Relaxed structures: Cu3N

Biaxial strain was applied to Cu3N in the (110) plane. Positive strain is tensile. The atoms and the rest of the lattice relaxed, so that the only stress is the imposed one.

Cu3N (Pm-3m), relaxed in MS-B86bl (VASP):
{"group": "Pm-3m", "cell": {"a": 3.801}, "sites": [["Cu", "3c", 0, 0.5, 0.5], ["N", "1b", 0.5, 0.5, 0.5]]}

Cu3N (Pm-3m), relaxed in MS2 (VASP):
{"group": "Pm-3m", "cell": {"a": 3.786}, "sites": [["Cu", "3c", 0, 0.5, 0.5], ["N", "1b", 0.5, 0.5, 0.5]]}

Cu3N (Pm-3m), +0.8% biaxial strain in the (110) plane, relaxed in HSE06 (our DFT code):
{"group": "Cmmm", "cell": {"a": 5.355, "b": 5.443, "c": 3.849}, "sites": [["Cu", "2b", 0, 0.5, 0], ["Cu", "4f", 0.25, 0.25, 0.5], ["N", "2c", 0, 0.5, 0.5]]}

Cu3N (Pm-3m), +0.8% biaxial strain in the (110) plane, relaxed in PBEsol (VASP):
{"group": "Cmmm", "cell": {"a": 5.286, "b": 5.376, "c": 3.801}, "sites": [["Cu", "2b", 0, 0.5, 0], ["Cu", "4f", 0.25, 0.25, 0.5], ["N", "2c", 0, 0.5, 0.5]]}

Cu3N (Pm-3m), +0.8% biaxial strain in the (110) plane, relaxed in PBEsol+U (our DFT code):
{"group": "Cmmm", "cell": {"a": 5.341, "b": 5.431, "c": 3.84}, "sites": [["Cu", "2b", 0, 0.5, 0], ["Cu", "4f", 0.25, 0.25, 0.5], ["N", "2c", 0, 0.5, 0.5]]}

Cu3N (Pm-3m), +0.8% biaxial strain in the (110) plane, relaxed in MS-B86bl (VASP):
{"group": "Cmmm", "cell": {"a": 5.331, "b": 5.419, "c": 3.832}, "sites": [["Cu", "2b", 0, 0.5, 0], ["Cu", "4f", 0.25, 0.25, 0.5], ["N", "2c", 0, 0.5, 0.5]]}

Cu3N (Pm-3m), +0.8% biaxial strain in the (110) plane, relaxed in MS2 (VASP):
{"group": "Cmmm", "cell": {"a": 5.303, "b": 5.397, "c": 3.816}, "sites": [["Cu", "2b", 0, 0.5, 0], ["Cu", "4f", 0.25, 0.25, 0.5], ["N", "2c", 0, 0.5, 0.5]]}

Cu3N (Pm-3m), +0.8% biaxial strain in the (110) plane, relaxed in HISS (our DFT code):
{"group": "Cmmm", "cell": {"a": 5.342, "b": 5.429, "c": 3.839}, "sites": [["Cu", "2b", 0, 0.5, 0], ["Cu", "4f", 0.25, 0.25, 0.5], ["N", "2c", 0, 0.5, 0.5]]}

Cu3N (Pm-3m), +1.6% biaxial strain in the (110) plane, relaxed in HSE06 (our DFT code):
{"group": "Cmmm", "cell": {"a": 5.312, "b": 5.486, "c": 3.879}, "sites": [["Cu", "2b", 0, 0.5, 0], ["Cu", "4f", 0.25, 0.25, 0.5], ["N", "2c", 0, 0.5, 0.5]]}

Cu3N (Pm-3m), +1.6% biaxial strain in the (110) plane, relaxed in PBEsol (VASP):
{"group": "Cmmm", "cell": {"a": 5.241, "b": 5.419, "c": 3.832}, "sites": [["Cu", "2b", 0, 0.5, 0], ["Cu", "4f", 0.25, 0.25, 0.5], ["N", "2c", 0, 0.5, 0.5]]}

Cu3N (Pm-3m), +1.6% biaxial strain in the (110) plane, relaxed in PBEsol+U (our DFT code):
{"group": "Cmmm", "cell": {"a": 5.296, "b": 5.474, "c": 3.871}, "sites": [["Cu", "2b", 0, 0.5, 0], ["Cu", "4f", 0.25, 0.25, 0.5], ["N", "2c", 0, 0.5, 0.5]]}

Cu3N (Pm-3m), +1.6% biaxial strain in the (110) plane, relaxed in MS-B86bl (VASP):
{"group": "Cmmm", "cell": {"a": 5.304, "b": 5.462, "c": 3.862}, "sites": [["Cu", "2b", 0, 0.5, 0], ["Cu", "4f", 0.25, 0.25, 0.5], ["N", "2c", 0, 0.5, 0.5]]}

Cu3N (Pm-3m), +1.6% biaxial strain in the (110) plane, relaxed in MS2 (VASP):
{"group": "Cmmm", "cell": {"a": 5.245, "b": 5.439, "c": 3.846}, "sites": [["Cu", "2b", 0, 0.5, 0], ["Cu", "4f", 0.25, 0.25, 0.5], ["N", "2c", 0, 0.5, 0.5]]}

Cu3N (Pm-3m), +1.6% biaxial strain in the (110) plane, relaxed in HISS (our DFT code):
{"group": "Cmmm", "cell": {"a": 5.299, "b": 5.472, "c": 3.869}, "sites": [["Cu", "2b", 0, 0.5, 0], ["Cu", "4f", 0.25, 0.25, 0.5], ["N", "2c", 0, 0.5, 0.5]]}

Cu3N (Pm-3m), +2.4% biaxial strain in the (110) plane, relaxed in HSE06 (our DFT code):
{"group": "Cmmm", "cell": {"a": 5.271, "b": 5.529, "c": 3.91}, "sites": [["Cu", "2b", 0, 0.5, 0], ["Cu", "4f", 0.25, 0.25, 0.5], ["N", "2c", 0, 0.5, 0.5]]}

Cu3N (Pm-3m), +2.4% biaxial strain in the (110) plane, relaxed in PBEsol (VASP):
{"group": "Cmmm", "cell": {"a": 5.198, "b": 5.461, "c": 3.862}, "sites": [["Cu", "2b", 0, 0.5, 0], ["Cu", "4f", 0.25, 0.25, 0.5], ["N", "2c", 0, 0.5, 0.5]]}

Cu3N (Pm-3m), +2.4% biaxial strain in the (110) plane, relaxed in r2SCAN (our DFT code):
{"group": "Cmmm", "cell": {"a": 5.221, "b": 5.486, "c": 3.879}, "sites": [["Cu", "2b", 0, 0.5, 0], ["Cu", "4f", 0.25, 0.25, 0.5], ["N", "2c", 0, 0.5, 0.5]]}

Cu3N (Pm-3m), +2.4% biaxial strain in the (110) plane, relaxed in PBEsol+U (our DFT code):
{"group": "Cmmm", "cell": {"a": 5.253, "b": 5.517, "c": 3.901}, "sites": [["Cu", "2b", 0, 0.5, 0], ["Cu", "4f", 0.25, 0.25, 0.5], ["N", "2c", 0, 0.5, 0.5]]}

Cu3N (Pm-3m), +2.4% biaxial strain in the (110) plane, relaxed in MS-B86bl (VASP):
{"group": "Cmmm", "cell": {"a": 5.259, "b": 5.505, "c": 3.892}, "sites": [["Cu", "2b", 0, 0.5, 0], ["Cu", "4f", 0.25, 0.25, 0.5], ["N", "2c", 0, 0.5, 0.5]]}

Cu3N (Pm-3m), +2.4% biaxial strain in the (110) plane, relaxed in MS2 (VASP):
{"group": "Cmmm", "cell": {"a": 5.192, "b": 5.482, "c": 3.877}, "sites": [["Cu", "2b", 0, 0.5, 0], ["Cu", "4f", 0.25, 0.25, 0.5], ["N", "2c", 0, 0.5, 0.5]]}

Cu3N (Pm-3m), +2.4% biaxial strain in the (110) plane, relaxed in HISS (our DFT code):
{"group": "Cmmm", "cell": {"a": 5.258, "b": 5.515, "c": 3.9}, "sites": [["Cu", "2b", 0, 0.5, 0], ["Cu", "4f", 0.25, 0.25, 0.5], ["N", "2c", 0, 0.5, 0.5]]}

Cu3N (Pm-3m), +2.4% biaxial strain in the (110) plane, relaxed in rev-vdW-DF2 (CP2K):
{"group": "Cmmm", "cell": {"a": 5.284, "b": 5.551, "c": 3.925}, "sites": [["Cu", "2b", 0, 0.5, 0], ["Cu", "4f", 0.25, 0.25, 0.5], ["N", "2c", 0, 0.5, 0.5]]}

Cu3N (Pm-3m), +2.4% biaxial strain in the (110) plane, other dimensions held, relaxed in HSE06 (our DFT code):
{"group": "Cmmm", "cell": {"a": 5.4, "b": 5.529, "c": 3.91}, "sites": [["Cu", "2b", 0, 0.5, 0], ["Cu", "4f", 0.25, 0.25, 0.5], ["N", "2c", 0, 0.5, 0.5]]}

Cu3N (Pm-3m), +2.4% biaxial strain in the (110) plane, other dimensions held, relaxed in PBEsol (VASP):
{"group": "Cmmm", "cell": {"a": 5.333, "b": 5.461, "c": 3.862}, "sites": [["Cu", "2b", 0, 0.5, 0], ["Cu", "4f", 0.25, 0.25, 0.5], ["N", "2c", 0, 0.5, 0.5]]}

Cu3N (Pm-3m), +2.4% biaxial strain in the (110) plane, other dimensions held, relaxed in r2SCAN (our DFT code):
{"group": "Cmmm", "cell": {"a": 5.357, "b": 5.486, "c": 3.879}, "sites": [["Cu", "2b", 0, 0.5, 0], ["Cu", "4f", 0.25, 0.25, 0.5], ["N", "2c", 0, 0.5, 0.5]]}

Cu3N (Pm-3m), +2.4% biaxial strain in the (110) plane, other dimensions held, relaxed in PBEsol+U (our DFT code):
{"group": "Cmmm", "cell": {"a": 5.388, "b": 5.517, "c": 3.901}, "sites": [["Cu", "2b", 0, 0.5, 0], ["Cu", "4f", 0.25, 0.25, 0.5], ["N", "2c", 0, 0.5, 0.5]]}

Cu3N (Pm-3m), +2.4% biaxial strain in the (110) plane, other dimensions held, relaxed in MS-B86bl (VASP):
{"group": "Cmmm", "cell": {"a": 5.376, "b": 5.505, "c": 3.892}, "sites": [["Cu", "2b", 0, 0.5, 0], ["Cu", "4f", 0.25, 0.25, 0.5], ["N", "2c", 0, 0.5, 0.5]]}

Cu3N (Pm-3m), +2.4% biaxial strain in the (110) plane, other dimensions held, relaxed in MS2 (VASP):
{"group": "Cmmm", "cell": {"a": 5.354, "b": 5.482, "c": 3.877}, "sites": [["Cu", "2b", 0, 0.5, 0], ["Cu", "4f", 0.25, 0.25, 0.5], ["N", "2c", 0, 0.5, 0.5]]}

Cu3N (Pm-3m), +2.4% biaxial strain in the (110) plane, other dimensions held, relaxed in HISS (our DFT code):
{"group": "Cmmm", "cell": {"a": 5.386, "b": 5.515, "c": 3.9}, "sites": [["Cu", "2b", 0, 0.5, 0], ["Cu", "4f", 0.25, 0.25, 0.5], ["N", "2c", 0, 0.5, 0.5]]}
